Crystal record: HoTb2Ni7B2 (P63/mmc)

The starting structure is that of Tb3Ni7B2 (P63/mmc), with the Tb on one of its sites replaced by Ho.

Method
VASP relaxed the atoms and the lattice in PBE, with PBE PAW potentials (B, Ni_pv, Tb_3, Ho_3), a 520 eV cutoff, Gaussian smearing of 0.1 eV and 6×6×2 k-points along the computed cell's own vectors. The spins are collinear and spin–orbit coupling is left out, so no moment has an orbital part. An atom's moment is the part within a sphere round it, so the atoms' moments needn't add up to the cell's.

Computing times, on virtual CPUs of a shared Intel Xeon server
Method | k-points | Work | Runs | Total CPU time
PBE (VASP) | 6×6×2 | 1 cell of 24 atoms, relaxed | 4 | 4.4 h
A total includes any relaxation, mostly from another method's geometry, and further runs for band edges, spin states, other properties or references, whose cells and meshes can differ.

The 4f electrons of Tb are frozen in the core, as in Tb³⁺, so no computed moment includes theirs. By Hund's rules the free ion has 9 μB, from spin and orbit together, and a crystal's field can lower that. The 4f electrons of Ho are frozen in the core, as in Ho³⁺, so no computed moment includes theirs. By Hund's rules the free ion has 10 μB, from spin and orbit together, and a crystal's field can lower that. The PBE formation energy is against the pure elements, each relaxed by the same method, and has no fitted corrections. In a test on known compounds, such values lay typically 0.05 eV per atom from measured enthalpies, and over 0.18 in one case of ten. It doesn't show whether the crystal is stable against other compounds.

Results
Net spin moment of the 24-atom cell, without the 4f electrons of Tb and Ho: PBE gives 0.00 μB
Formation energy: PBE gives −0.507 eV/atom
Volume: PBE gives 13.27 Å³ per atom

In PBE the state given has no atom with a moment of 0.1 μB or more, and no gap or one of under 0.1 eV. Its spins started with sizes of 1.5 μB on Ni. The crystal was first relaxed from a start with parallel spins, and two other patterns of signs were then tried at that geometry. Both ended with much the same moments as the first. An order that wasn't tried may lie lower. The relaxation kept the symmetry of the atoms and their starting spins. Any distortions of under 0.02 Å were then averaged out.

Structure
The crystal is hexagonal, P63/mmc (No. 194), with a = 5.070 Å, c = 14.304 Å. These and the sites are of the conventional cell, and the computed one has 24 atoms.

Element | Site | Position | Spin moment in PBE, without the 4f electrons of Tb and Ho (μB)
B | 2c | 1/3, 2/3, 1/4 | 0.00
B | 2b | 0, 0, 1/4 | 0.00
Ni | 12k | 0.1655, 0.3311, 0.1496 | 0.00
Ni | 2a | 0, 0, 0 | 0.00
Tb | 4f | 2/3, 1/3, 0.0324 | 0.00
Ho | 2d | 2/3, 1/3, 1/4 | 0.00